Relaxed structures: ScHfIrCo

Films of ScHfIrCo with (110) faces were cut to different thicknesses. Each has the bulk's composition, and bare surfaces. The in-plane lattice was held at the bulk's, and all atoms relaxed.

The (110) surface of ScHfIrCo (F-43m), 4.5 Å film, spin-polarized, relaxed in r2SCAN:
8
Lattice="6.4163 0 0 0 4.537 0 0 0 15.2421" pbc="T T F"
Sc 3.195 2.269 6.358
Hf 0.008 2.269 6.554
Ir 1.53 0 6.741
Co 4.892 0 6.699
Co 1.684 2.269 8.543
Ir 4.738 2.269 8.501
Hf 3.216 0 8.688
Sc 6.403 0 8.884

The (110) surface of ScHfIrCo (F-43m), 4.5 Å film, spin-polarized, relaxed in PBEsol:
8
Lattice="6.3419 0 0 0 4.4844 0 0 0 15.2421" pbc="T T F"
Sc 3.159 2.242 6.37
Hf 6.339 2.242 6.561
Ir 1.504 0 6.7
Co 4.852 0 6.811
Co 1.681 2.242 8.431
Ir 4.675 2.242 8.542
Hf 3.168 0 8.681
Sc 6.33 0 8.872

The (110) surface of ScHfIrCo (F-43m), 6.7 Å film, spin-polarized, relaxed in r2SCAN:
12
Lattice="6.4163 0 0 0 4.537 0 0 0 17.4842" pbc="T T F"
Sc 3.197 2.269 6.365
Hf 0.013 2.269 6.53
Co 4.843 0 6.643
Ir 1.571 0 6.653
Sc 0.002 0 8.742
Hf 3.2 0 8.742
Co 1.62 2.269 8.742
Ir 4.806 2.269 8.742
Ir 1.571 0 10.832
Co 4.843 0 10.841
Hf 0.013 2.269 10.954
Sc 3.197 2.269 11.119

The (110) surface of ScHfIrCo (F-43m), 6.7 Å film, spin-polarized, relaxed in PBEsol:
12
Lattice="6.3419 0 0 0 4.4844 0 0 0 17.4842" pbc="T T F"
Sc 3.18 2.242 6.376
Ir 1.558 0 6.642
Hf 0.003 2.242 6.55
Co 4.798 0 6.743
Sc 0.001 0 8.742
Hf 3.158 0 8.742
Co 1.571 2.242 8.742
Ir 4.731 2.242 8.742
Co 4.798 0 10.742
Ir 1.558 0 10.843
Hf 0.003 2.242 10.934
Sc 3.18 2.242 11.108

The (110) surface of ScHfIrCo (F-43m), 9.0 Å film, spin-polarized, relaxed in r2SCAN:
16
Lattice="6.4163 0 0 0 4.537 0 0 0 19.7263" pbc="T T F"
Sc 3.187 2.269 6.333
Hf 0.024 2.269 6.495
Ir 1.56 0 6.671
Co 4.859 0 6.662
Hf 3.206 0 8.708
Co 1.601 2.269 8.714
Ir 4.811 2.269 8.689
Sc 0.001 0 8.765
Ir 1.603 0 11.038
Co 4.809 0 11.012
Sc 3.209 2.269 10.961
Hf 6.414 2.269 11.018
Co 1.651 2.269 13.064
Ir 4.768 2.269 13.056
Hf 3.232 0 13.232
Sc 6.395 0 13.393

The (110) surface of ScHfIrCo (F-43m), 9.0 Å film, spin-polarized, relaxed in PBEsol:
16
Lattice="6.3419 0 0 0 4.4844 0 0 0 19.7263" pbc="T T F"
Sc 3.17 2.242 6.367
Hf 0.008 2.242 6.532
Ir 1.544 0 6.671
Co 4.816 0 6.782
Hf 3.165 0 8.714
Co 1.573 2.242 8.699
Ir 4.749 2.242 8.704
Sc 0.001 0 8.778
Sc 3.172 2.242 10.948
Ir 1.578 0 11.022
Co 4.744 0 11.027
Hf 6.336 2.242 11.012
Co 1.645 2.242 12.944
Ir 4.715 2.242 13.055
Hf 3.179 0 13.194
Sc -0.001 0 13.359
